Relaxed structures: Y3Sc2InN6

Biaxial strain was applied to Y3Sc2InN6 in the (001) plane. Positive strain is tensile. Indices refer to the conventional cell of the ordered crystal (Cm). The atoms and the rest of the lattice relaxed, so that the only stress is the imposed one.

Y3Sc2InN6 (Cm), relaxed in PBEsol (Quantum ESPRESSO):
{"group": "Cm", "cell": {"a": 14.456, "b": 3.337, "c": 6.658, "beta": 103.57}, "sites": [["In", "2a", 0.3305, 0, 0.1684], ["N", "2a", 0.0063, 0.5, 0.254], ["N", "2a", 0.1681, 0, 0.0952], ["N", "2a", 0.1722, 0, 0.5767], ["N", "2a", 0.3286, 0.5, 0.4253], ["N", "2a", 0.3333, 0.5, 0.9007], ["N", "2a", 0.4968, 0, 0.7463], ["Sc", "2a", 0.1692, 0.5, 0.3382], ["Sc", "2a", 0.3304, 0, 0.6607], ["Y", "2a", 0.1697, 0.5, 0.8368], ["Y", "2a", 0.4971, 0.5, 0.4969], ["Y", "2a", 0.4977, 0.5, 0.0009]]}

Y3Sc2InN6 (Cm), -2% biaxial strain in the (001) plane, relaxed in PBEsol (Quantum ESPRESSO):
{"group": "Cm", "cell": {"a": 14.167, "b": 3.27, "c": 6.732, "beta": 103.25}, "sites": [["In", "2a", 0.3316, 0, 0.1703], ["N", "2a", 0.004, 0.5, 0.2522], ["N", "2a", 0.1687, 0, 0.0964], ["N", "2a", 0.1711, 0, 0.5756], ["N", "2a", 0.3283, 0.5, 0.4262], ["N", "2a", 0.3334, 0.5, 0.8969], ["N", "2a", 0.4969, 0, 0.7461], ["Sc", "2a", 0.1698, 0.5, 0.3388], ["Sc", "2a", 0.3311, 0, 0.6615], ["Y", "2a", 0.1697, 0.5, 0.8369], ["Y", "2a", 0.4976, 0.5, 0.4976], ["Y", "2a", 0.4977, 0.5, 0.0014]]}

Y3Sc2InN6 (Cm), -1% biaxial strain in the (001) plane, relaxed in PBEsol (Quantum ESPRESSO):
{"group": "Cm", "cell": {"a": 14.312, "b": 3.304, "c": 6.694, "beta": 103.4}, "sites": [["In", "2a", 0.1688, 0.5, 0.8307], ["N", "2a", 0.0032, 0.5, 0.2538], ["N", "2a", 0.1667, 0, 0.1011], ["N", "2a", 0.1716, 0, 0.5742], ["N", "2a", 0.3284, 0.5, 0.4239], ["N", "2a", 0.3316, 0.5, 0.9042], ["N", "2a", 0.495, 0, 0.747], ["Sc", "2a", 0.1692, 0.5, 0.3389], ["Sc", "2a", 0.3304, 0, 0.6615], ["Y", "2a", 0.0023, 0, 0.9989], ["Y", "2a", 0.0026, 0, 0.5027], ["Y", "2a", 0.3303, 0, 0.1631]]}

Y3Sc2InN6 (Cm), +1% biaxial strain in the (001) plane, relaxed in PBEsol (Quantum ESPRESSO):
{"group": "Cm", "cell": {"a": 14.601, "b": 3.371, "c": 6.623, "beta": 103.74}, "sites": [["In", "2a", 0.3296, 0, 0.1676], ["N", "2a", 0.0079, 0.5, 0.2552], ["N", "2a", 0.1679, 0, 0.0945], ["N", "2a", 0.173, 0, 0.5774], ["N", "2a", 0.3289, 0.5, 0.4249], ["N", "2a", 0.3333, 0.5, 0.9026], ["N", "2a", 0.4969, 0, 0.7464], ["Sc", "2a", 0.1685, 0.5, 0.3378], ["Sc", "2a", 0.3298, 0, 0.6601], ["Y", "2a", 0.1697, 0.5, 0.8366], ["Y", "2a", 0.4967, 0.5, 0.4964], ["Y", "2a", 0.4977, 0.5, 0.0005]]}

Y3Sc2InN6 (Cm), +2% biaxial strain in the (001) plane, relaxed in PBEsol (Quantum ESPRESSO):
{"group": "Cm", "cell": {"a": 14.745, "b": 3.404, "c": 6.59, "beta": 103.91}, "sites": [["In", "2a", 0.1716, 0.5, 0.8334], ["N", "2a", 0.0027, 0.5, 0.2534], ["N", "2a", 0.1666, 0, 0.0955], ["N", "2a", 0.1708, 0, 0.5754], ["N", "2a", 0.3261, 0.5, 0.4217], ["N", "2a", 0.3323, 0.5, 0.9062], ["N", "2a", 0.4902, 0, 0.7435], ["Sc", "2a", 0.171, 0.5, 0.3405], ["Sc", "2a", 0.3322, 0, 0.6627], ["Y", "2a", 0.0023, 0, 0.9998], ["Y", "2a", 0.0038, 0, 0.5042], ["Y", "2a", 0.3305, 0, 0.1637]]}

Y3Sc2InN6 (Cm), +2% biaxial strain in the (001) plane, other dimensions held, relaxed in PBEsol (Quantum ESPRESSO):
{"group": "Cm", "cell": {"a": 14.745, "b": 3.404, "c": 6.665, "beta": 103.83}, "sites": [["In", "2a", 0.1713, 0.5, 0.8326], ["N", "2a", 0.0026, 0.5, 0.2535], ["N", "2a", 0.1667, 0, 0.097], ["N", "2a", 0.171, 0, 0.575], ["N", "2a", 0.3264, 0.5, 0.422], ["N", "2a", 0.3321, 0.5, 0.9061], ["N", "2a", 0.4911, 0, 0.7441], ["Sc", "2a", 0.1708, 0.5, 0.3404], ["Sc", "2a", 0.3319, 0, 0.6623], ["Y", "2a", 0.0025, 0, 0.9998], ["Y", "2a", 0.0036, 0, 0.5038], ["Y", "2a", 0.3302, 0, 0.1634]]}
